Relaxed structures: BaCu2GeS3Se

In BaCu2GeS3Se, every Ge atom was replaced by Si or Ti. Each began in the structure of BaCu2GeS3Se, and the atoms and the lattice relaxed within its symmetry.

BaCu2SiS3Se (P1), relaxed in PBEsol:
8
Lattice="1.9155 -6.0656 -0.1486 3.2211 -2.159 4.7628 -2.8288 -2.1739 4.7456" pbc="T T T"
Se 1.666 -4.238 2.46
S -1.382 -4.898 4.036
Cu 2.434 -5.422 4.363
S 2.054 -7.491 5.238
Cu 0.087 -5.009 5.673
S 1.981 -4.287 6.567
Si 2.618 -6.317 6.924
Ba 2.235 -10.285 9.153

BaCu2TiS3Se (P1), relaxed in PBEsol:
8
Lattice="2.097 -5.9612 -0.063 3.3244 -2.2557 4.7408 -3.0082 -2.1795 4.8236" pbc="T T T"
Se 1.692 -4.247 2.755
S -1.602 -4.983 4.322
Cu 2.441 -5.583 4.597
Ba -0.873 -8.072 4.736
Cu 0.399 -4.114 4.935
S 2.275 -7.751 5.227
S 1.908 -4.438 6.624
Ti 2.642 -6.535 7.112

BaCu2SiS3Se (P1), held on the lattice of BaCu2GeS3Se, relaxed in r2SCAN:
8
Lattice="2.0473 -5.9485 -0.0232 3.3268 -2.256 4.9402 -2.9365 -2.2085 4.961" pbc="T T T"
Se 1.618 -4.274 2.761
S -1.458 -4.977 4.301
Cu 2.435 -5.534 4.626
Cu 0.347 -4.155 5.483
S 2.209 -7.684 5.605
S 2.043 -4.543 6.92
Si 2.686 -6.548 7.367
Ba 2.439 -10.338 9.774

BaCu2SiS3Se (P1), held on the lattice of BaCu2GeS3Se, relaxed in PBEsol:
8
Lattice="1.975 -5.8927 0.0007 3.2805 -2.23 4.8795 -2.8957 -2.229 4.879" pbc="T T T"
Se 1.57 -4.236 2.775
S -1.468 -5.006 4.286
Cu 2.444 -5.493 4.617
Cu 0.392 -4.066 5.272
S 2.125 -7.633 5.497
S 1.942 -4.509 6.851
Si 2.59 -6.517 7.283
Ba 2.355 -10.306 9.692
